Relaxed structures: Ba2AgAuIn

A uniaxial stress strained Ba2AgAuIn along [010]. Positive strain is tensile. Indices refer to the conventional cell of the ordered crystal (Imm2). The atoms and the rest of the lattice relaxed, so that the only stress is the imposed one.

Ba2AgAuIn (Imm2), relaxed in PBEsol (GPAW):
{"group": "Imm2", "cell": {"a": 4.785, "b": 9.859, "c": 6.295}, "sites": [["Ag", "2a", 0, 0, 0.7328], ["Au", "2a", 0, 0, 0.273], ["Ba", "4d", 0, 0.2991, 0.9996], ["In", "2b", 0, 0.5, 0.5009]]}

Ba2AgAuIn (Imm2), relaxed in vdW-DF2 (VASP) (doubtful: it relaxed to a cell whose proportions differ from the given one's by over 8%):
{"group": "Imm2", "cell": {"a": 5.021, "b": 9.765, "c": 7.299}, "sites": [["Ag", "2a", 0, 0, 0.7146], ["Au", "2a", 0, 0, 0.2967], ["Ba", "4d", 0, 0.2886, 0.0008], ["In", "2b", 0, 0.5, 0.493]]}

Ba2AgAuIn (Imm2), -1.2% uniaxial strain along [010], relaxed in r2SCAN (VASP):
{"group": "Imm2", "cell": {"a": 4.856, "b": 9.806, "c": 6.509}, "sites": [["Ag", "2a", 0, 0, 0.7279], ["Au", "2a", 0, 0, 0.2791], ["Ba", "4d", 0, 0.297, 0.9993], ["In", "2b", 0, 0.5, 0.5003]]}

Ba2AgAuIn (Imm2), -1.2% uniaxial strain along [010], relaxed in PBEsol (GPAW):
{"group": "Imm2", "cell": {"a": 4.8, "b": 9.739, "c": 6.326}, "sites": [["Ag", "2a", 0, 0, 0.7313], ["Au", "2a", 0, 0, 0.2743], ["Ba", "4d", 0, 0.2984, 0.9998], ["In", "2b", 0, 0.5, 0.5007]]}

Ba2AgAuIn (Imm2), -1.2% uniaxial strain along [010], relaxed in vdW-DF2 (VASP) (doubtful: it relaxed to a cell whose proportions differ from the given one's by over 8%):
{"group": "Imm2", "cell": {"a": 5.056, "b": 9.661, "c": 7.31}, "sites": [["Ag", "2a", 0, 0, 0.7131], ["Au", "2a", 0, 0, 0.2975], ["Ba", "4d", 0, 0.2877, 0.001], ["In", "2b", 0, 0.5, 0.4933]]}

Ba2AgAuIn (Imm2), +1.2% uniaxial strain along [010], relaxed in r2SCAN (VASP):
{"group": "Imm2", "cell": {"a": 4.817, "b": 10.044, "c": 6.458}, "sites": [["Ag", "2a", 0, 0, 0.7314], ["Au", "2a", 0, 0, 0.2761], ["Ba", "4d", 0, 0.2989, 0.9987], ["In", "2b", 0, 0.5, 0.5009]]}

Ba2AgAuIn (Imm2), +1.2% uniaxial strain along [010], relaxed in PBEsol (GPAW):
{"group": "Imm2", "cell": {"a": 4.771, "b": 9.975, "c": 6.264}, "sites": [["Ag", "2a", 0, 0, 0.7344], ["Au", "2a", 0, 0, 0.2717], ["Ba", "4d", 0, 0.2999, 0.9995], ["In", "2b", 0, 0.5, 0.501]]}

Ba2AgAuIn (Imm2), +1.2% uniaxial strain along [010], relaxed in vdW-DF2 (VASP) (doubtful: it relaxed to a cell whose proportions differ from the given one's by over 8%):
{"group": "Imm2", "cell": {"a": 4.98, "b": 9.896, "c": 7.286}, "sites": [["Ag", "2a", 0, 0, 0.716], ["Au", "2a", 0, 0, 0.2954], ["Ba", "4d", 0, 0.2895, 0.9998], ["In", "2b", 0, 0.5, 0.4949]]}

Ba2AgAuIn (Imm2), +2.4% uniaxial strain along [010], relaxed in r2SCAN (VASP) (doubtful):
{"group": "Imm2", "cell": {"a": 4.798, "b": 10.163, "c": 6.437}, "sites": [["Ag", "2a", 0, 0, 0.733], ["Au", "2a", 0, 0, 0.2749], ["Ba", "4d", 0, 0.3001, 0.9984], ["In", "2b", 0, 0.5, 0.5012]]}

Ba2AgAuIn (Imm2), +2.4% uniaxial strain along [010], relaxed in PBEsol (GPAW):
{"group": "Imm2", "cell": {"a": 4.759, "b": 10.094, "c": 6.234}, "sites": [["Ag", "2a", 0, 0, 0.7358], ["Au", "2a", 0, 0, 0.2705], ["Ba", "4d", 0, 0.3008, 0.9993], ["In", "2b", 0, 0.5, 0.501]]}

Ba2AgAuIn (Imm2), +2.4% uniaxial strain along [010], relaxed in vdW-DF2 (VASP) (doubtful: it relaxed to a cell whose proportions differ from the given one's by over 8%):
{"group": "Imm2", "cell": {"a": 4.942, "b": 10.013, "c": 7.278}, "sites": [["Ag", "2a", 0, 0, 0.7172], ["Au", "2a", 0, 0, 0.2944], ["Ba", "4d", 0, 0.2904, 0.9992], ["In", "2b", 0, 0.5, 0.4959]]}

Ba2AgAuIn (Imm2), +2.4% uniaxial strain along [010], other dimensions held, relaxed in r2SCAN (VASP):
{"group": "Imm2", "cell": {"a": 4.835, "b": 10.163, "c": 6.485}, "sites": [["Ag", "2a", 0, 0, 0.7323], ["Au", "2a", 0, 0, 0.2758], ["Ba", "4d", 0, 0.2999, 0.9984], ["In", "2b", 0, 0.5, 0.5011]]}

Ba2AgAuIn (Imm2), +2.4% uniaxial strain along [010], other dimensions held, relaxed in PBEsol (GPAW):
{"group": "Imm2", "cell": {"a": 4.785, "b": 10.094, "c": 6.296}, "sites": [["Ag", "2a", 0, 0, 0.7351], ["Au", "2a", 0, 0, 0.2712], ["Ba", "4d", 0, 0.3008, 0.9992], ["In", "2b", 0, 0.5, 0.5012]]}

Ba2AgAuIn (Imm2), +2.4% uniaxial strain along [010], other dimensions held, relaxed in vdW-DF2 (VASP) (doubtful: it relaxed to a cell whose proportions differ from the given one's by over 8%):
{"group": "Imm2", "cell": {"a": 5.005, "b": 10.013, "c": 7.31}, "sites": [["Ag", "2a", 0, 0, 0.7165], ["Au", "2a", 0, 0, 0.2964], ["Ba", "4d", 0, 0.2895, 0.0002], ["In", "2b", 0, 0.5, 0.4926]]}
